Relaxed structures: Fe3Ga

In Fe3Ga, one Ga atom in 6 was replaced by Co, As or Au. All runs used one cell of 24 atoms, in which the atoms and the lattice relaxed.

Fe3Ga (P63/mmc), spin-polarized, relaxed in HSE06:
{"group": "P6_3/mmc", "cell": {"a": 5.24, "c": 4.396}, "sites": [["Fe", "6h", 0.1628, 0.3256, 0.75], ["Ga", "2c", "1/3", "2/3", 0.25]]}

Fe3Ga (P63/mmc), spin-polarized, relaxed in HISS:
{"group": "P6_3/mmc", "cell": {"a": 5.257, "c": 4.42}, "sites": [["Fe", "6h", 0.1634, 0.3267, 0.25], ["Ga", "2d", "1/3", "2/3", 0.75]]}

Co substituting for Ga in Fe3Ga (P63/mmc), 1 in 6, spin-polarized, relaxed in r2SCAN:
{"group": "R32", "cell": {"a": 8.883, "c": 12.832}, "sites": [["Co", "3a", 0, 0, 0], ["Fe", "9d", 0, 0.5104, 0], ["Fe", "9e", 0, 0.8266, 0.5], ["Fe", "18f", 0.0013, 0.8294, 0.8316], ["Fe", "18f", 0.0046, 0.5053, 0.6677], ["Ga", "6c", 0, 0, 0.3348], ["Ga", "9e", 0, 0.3327, 0.5]]}

Co substituting for Ga in Fe3Ga (P63/mmc), 1 in 6, spin-polarized, relaxed in PBEsol (doubtful):
{"group": "R32", "cell": {"a": 8.725, "c": 12.219}, "sites": [["Co", "3a", 0, 0, 0], ["Fe", "9d", 0, 0.5072, 0], ["Fe", "9e", 0, 0.8246, 0.5], ["Fe", "18f", 0.0008, 0.8303, 0.8356], ["Fe", "18f", 0.0043, 0.5091, 0.6664], ["Ga", "6c", 0, 0, 0.3331], ["Ga", "9e", 0, 0.3336, 0.5]]}

Co substituting for Ga in Fe3Ga (P63/mmc), 1 in 6, spin-polarized, relaxed in HSE06:
{"group": "R32", "cell": {"a": 9.023, "c": 13.286}, "sites": [["Co", "3b", 0, 0, 0.5], ["Fe", "9d", 0, 0.8269, 0], ["Fe", "9e", 0, 0.5034, 0.5], ["Fe", "18f", 0.0015, 0.8345, 0.3336], ["Fe", "18f", 0.0042, 0.5051, 0.1667], ["Ga", "6c", 0, 0, 0.166], ["Ga", "9d", 0, 0.3325, 0]]}

Co substituting for Ga in Fe3Ga (P63/mmc), 1 in 6, spin-polarized, relaxed in HISS:
{"group": "R32", "cell": {"a": 9.081, "c": 13.378}, "sites": [["Co", "3a", 0, 0, 0], ["Fe", "9d", 0, 0.5028, 0], ["Fe", "9e", 0, 0.827, 0.5], ["Fe", "18f", 0.0014, 0.8353, 0.1662], ["Fe", "18f", 0.0032, 0.505, 0.6653], ["Ga", "6c", 0, 0, 0.3321], ["Ga", "9e", 0, 0.3329, 0.5]]}

As substituting for Ga in Fe3Ga (P63/mmc), 1 in 6, spin-polarized, relaxed in r2SCAN:
{"group": "R32", "cell": {"a": 8.964, "c": 12.688}, "sites": [["As", "3a", 0, 0, 0], ["Fe", "9d", 0, 0.5054, 0], ["Fe", "9e", 0, 0.8251, 0.5], ["Fe", "18f", 0.0003, 0.827, 0.832], ["Fe", "18f", 0.0006, 0.508, 0.3335], ["Ga", "6c", 0, 0, 0.3343], ["Ga", "9e", 0, 0.3326, 0.5]]}

As substituting for Ga in Fe3Ga (P63/mmc), 1 in 6, spin-polarized, relaxed in PBEsol:
{"group": "R32", "cell": {"a": 8.813, "c": 12.357}, "sites": [["As", "3b", 0, 0, 0.5], ["Fe", "9d", 0, 0.826, 0], ["Fe", "9e", 0, 0.5071, 0.5], ["Fe", "18f", 0, 0.5058, 0.8336], ["Fe", "18f", 0.0007, 0.828, 0.3332], ["Ga", "6c", 0, 0, 0.1661], ["Ga", "9d", 0, 0.332, 0]]}

As substituting for Ga in Fe3Ga (P63/mmc), 1 in 6, spin-polarized, relaxed in HSE06:
{"group": "R32", "cell": {"a": 9.084, "c": 13.246}, "sites": [["As", "3b", 0, 0, 0.5], ["Fe", "9d", 0, 0.8287, 0], ["Fe", "9e", 0, 0.5004, 0.5], ["Fe", "18f", 0.0007, 0.5061, 0.833], ["Fe", "18f", 0.0008, 0.8288, 0.3316], ["Ga", "6c", 0, 0, 0.1648], ["Ga", "9d", 0, 0.3328, 0]]}

As substituting for Ga in Fe3Ga (P63/mmc), 1 in 6, spin-polarized, relaxed in HISS:
{"group": "R32", "cell": {"a": 9.121, "c": 13.322}, "sites": [["As", "3a", 0, 0, 0], ["Fe", "9d", 0, 0.4999, 0], ["Fe", "9e", 0, 0.8295, 0.5], ["Fe", "18f", 0.0005, 0.505, 0.3333], ["Fe", "18f", 0.0008, 0.8293, 0.8313], ["Ga", "6c", 0, 0, 0.3357], ["Ga", "9e", 0, 0.3328, 0.5]]}

Au substituting for Ga in Fe3Ga (P63/mmc), 1 in 6, spin-polarized, relaxed in r2SCAN:
{"group": "R32", "cell": {"a": 9.007, "c": 12.771}, "sites": [["Au", "3a", 0, 0, 0], ["Fe", "9d", 0, 0.5034, 0], ["Fe", "9e", 0, 0.8253, 0.5], ["Fe", "18f", 0.0003, 0.8262, 0.1732], ["Fe", "18f", 0.0065, 0.5099, 0.3324], ["Ga", "6c", 0, 0, 0.3369], ["Ga", "9e", 0, 0.3341, 0.5]]}

Au substituting for Ga in Fe3Ga (P63/mmc), 1 in 6, spin-polarized, relaxed in PBEsol:
{"group": "R32", "cell": {"a": 8.879, "c": 12.391}, "sites": [["Au", "3b", 0, 0, 0.5], ["Fe", "9d", 0, 0.8282, 0], ["Fe", "9e", 0, 0.5052, 0.5], ["Fe", "18f", 0.0012, 0.8243, 0.6687], ["Fe", "18f", 0.005, 0.5103, 0.8329], ["Ga", "6c", 0, 0, 0.1666], ["Ga", "9d", 0, 0.3343, 0]]}

Au substituting for Ga in Fe3Ga (P63/mmc), 1 in 6, spin-polarized, relaxed in HSE06:
{"group": "R32", "cell": {"a": 9.115, "c": 13.264}, "sites": [["Au", "3b", 0, 0, 0.5], ["Fe", "9d", 0, 0.8327, 0], ["Fe", "9e", 0, 0.5131, 0.5], ["Fe", "18f", 0.0021, 0.8282, 0.6701], ["Fe", "18f", 0.0053, 0.5011, 0.8325], ["Ga", "6c", 0, 0, 0.1666], ["Ga", "9d", 0, 0.3341, 0]]}

Au substituting for Ga in Fe3Ga (P63/mmc), 1 in 6, spin-polarized, relaxed in HISS:
{"group": "R32", "cell": {"a": 9.167, "c": 13.427}, "sites": [["Au", "3a", 0, 0, 0], ["Fe", "9d", 0, 0.5117, 0], ["Fe", "9e", 0, 0.8331, 0.5], ["Fe", "18f", 0.0007, 0.8283, 0.1683], ["Fe", "18f", 0.0051, 0.5012, 0.3318], ["Ga", "6c", 0, 0, 0.3349], ["Ga", "9e", 0, 0.3347, 0.5]]}
